Relaxed structures: MoReS2Se2

In MoReS2Se2, one S atom in 8 (site 4 of 4) was replaced by N, P or As. All runs used one cell of 24 atoms, in which the atoms and the lattice relaxed.

N substituting for S (site 4 of 4) in MoReS2Se2 (P1), 1 in 8, relaxed in PBE+D3(BJ):
24
Lattice="-0.002 -6.3203 -0.0004 -1.1671 -3.1601 5.3807 -11.6366 1.576 -5.0896" pbc="T T T"
S -10.394 0.001 -3.935
N -9.904 -3.16 -3.843
Mo -9.076 -4.648 -2.766
Mo -9.075 -1.673 -2.767
Se -4.406 -4.754 -1.819
Se -4.395 -1.572 -1.826
S -10.98 -4.764 -1.229
S -10.977 -1.557 -1.228
S -8.002 -4.754 -0.605
S -8.003 -1.568 -0.604
Re -9.685 -3.162 -0.025
Re -9.67 -6.32 0.088
Mo -3.21 -4.723 0.438
Mo -3.203 -1.606 0.433
Se -5.148 -6.326 0.799
Se -5.182 -3.161 0.795
S -1.799 -6.325 1.536
S -1.76 -3.165 1.541
Se -8.388 -3.161 2.137
Se -8.24 -6.321 2.162
Re -3.726 -3.153 2.834
Re -3.736 -6.334 2.87
Se -2.359 -4.738 4.24
Se -2.35 -7.911 4.262

P substituting for S (site 4 of 4) in MoReS2Se2 (P1), 1 in 8, relaxed in PBE+D3(BJ):
24
Lattice="0.0007 -6.3595 -0.0041 -1.1453 -3.1762 5.3932 -11.6098 1.5877 -5.1417" pbc="T T T"
P -10.385 -3.168 -3.979
S -10.312 0.01 -3.968
Mo -9.015 -4.748 -2.706
Mo -9.017 -1.594 -2.731
Se -4.39 -4.774 -1.842
Se -4.394 -1.585 -1.84
S -10.959 -4.787 -1.287
S -10.888 -1.594 -1.192
S -7.821 -4.77 -0.619
S -7.944 -1.603 -0.571
Re -9.584 -3.287 -0.071
Re -9.581 -6.279 -0.042
Mo -3.183 -4.756 0.411
Mo -3.183 -1.602 0.41
Se -5.119 -6.358 0.795
Se -5.137 -3.179 0.79
S -1.779 -6.357 1.515
S -1.755 -3.179 1.521
Se -8.279 -6.349 2.113
Se -8.28 -3.172 2.098
Re -3.707 -3.177 2.84
Re -3.71 -6.355 2.863
Se -2.313 -7.951 4.231
Se -2.32 -4.762 4.228

As substituting for S (site 4 of 4) in MoReS2Se2 (P1), 1 in 8, relaxed in PBE+D3(BJ):
24
Lattice="0.0011 -6.3684 -0.0009 -1.1382 -3.1832 5.4079 -11.6628 1.5934 -5.1812" pbc="T T T"
As -10.542 -3.172 -4.016
S -10.328 0.012 -3.985
Mo -9.032 -4.769 -2.702
Mo -9.034 -1.58 -2.732
Se -4.406 -4.775 -1.859
Se -4.419 -1.59 -1.852
S -10.98 -4.791 -1.292
S -10.902 -1.597 -1.193
S -7.825 -4.769 -0.627
S -7.955 -1.607 -0.58
Re -9.581 -6.279 -0.074
Re -9.596 -3.295 -0.079
Mo -3.202 -4.774 0.397
Mo -3.204 -1.594 0.399
Se -5.144 -6.366 0.786
Se -5.145 -3.186 0.784
S -1.79 -6.367 1.505
S -1.786 -3.184 1.507
Se -8.319 -6.36 2.099
Se -8.292 -3.177 2.092
Re -3.724 -6.356 2.847
Re -3.726 -3.191 2.841
Se -2.335 -7.959 4.215
Se -2.331 -4.773 4.227
